Relaxed structures: LiInCl4

Hydrostatic pressure was applied to LiInCl4. The atoms and the lattice relaxed at each pressure.

LiInCl4 (R-3m), unstable to distortion according to a learned potential, relaxed in PBEsol (GPAW):
{"group": "R-3m", "cell": {"a": 4.91, "c": 19.077}, "sites": [["Cl", "6c", 0, 0, 0.1349], ["Cl", "6c", 0, 0, 0.3756], ["In", "3b", 0, 0, 0.5], ["Li", "3a", 0, 0, 0]]}

LiInCl4 (R-3m), at 2 GPa, relaxed in PBEsol (GPAW):
{"group": "R-3m", "cell": {"a": 4.852, "c": 18.584}, "sites": [["Cl", "6c", 0, 0, 0.1352], ["Cl", "6c", 0, 0, 0.3729], ["In", "3b", 0, 0, 0.5], ["Li", "3a", 0, 0, 0]]}

LiInCl4 (R-3m), at 4 GPa, relaxed in PBEsol (GPAW):
{"group": "R-3m", "cell": {"a": 4.824, "c": 18.02}, "sites": [["Cl", "6c", 0, 0, 0.1361], ["Cl", "6c", 0, 0, 0.3698], ["In", "3b", 0, 0, 0.5], ["Li", "3a", 0, 0, 0]]}

LiInCl4 (R-3m), at 6 GPa, relaxed in PBEsol (GPAW):
{"group": "R-3m", "cell": {"a": 4.882, "c": 16.706}, "sites": [["Cl", "6c", 0, 0, 0.1415], ["Cl", "6c", 0, 0, 0.3612], ["In", "3b", 0, 0, 0.5], ["Li", "3a", 0, 0, 0]]}
